Relaxed structures: AlAs

One point defect at a time was put into AlAs: Al vacancy; Li interstitial. The perfect cell has 32 atoms. Its lattice was held, and the atoms relaxed.

A neutral Li interstitial in AlAs (F-43m), 32-atom cell, relaxed in PBE (VASP):
{"group": "I-43m", "cell": {"a": 11.463}, "sites": [["Al", "8c", 0.2478, 0.2478, 0.2478], ["Al", "12d", 0, 0.25, 0.5], ["Al", "12e", 0, 0, 0.2545], ["As", "8c", 0.1264, 0.1264, 0.8736], ["As", "24g", 0.1239, 0.3745, 0.6255], ["Li", "2a", 0, 0, 0]]}
